Relaxed structures: CuZnO2

The Zn and Cu atoms of CuZnO2 were arranged in different patterns on the sites that they share. All patterns used one cell of 16 atoms with 8 of these sites, and the atoms and the lattice relaxed.

CuZnO2 (R3m), relaxed in PBE (Quantum ESPRESSO):
{"group": "R3m", "cell": {"a": 3.23, "c": 15.922}, "sites": [["Cu", "3a", 0, 0, 0.5026], ["O", "3a", 0, 0, 0.3738], ["O", "3a", 0, 0, 0.8733], ["Zn", "3a", 0, 0, 0.0007]]}
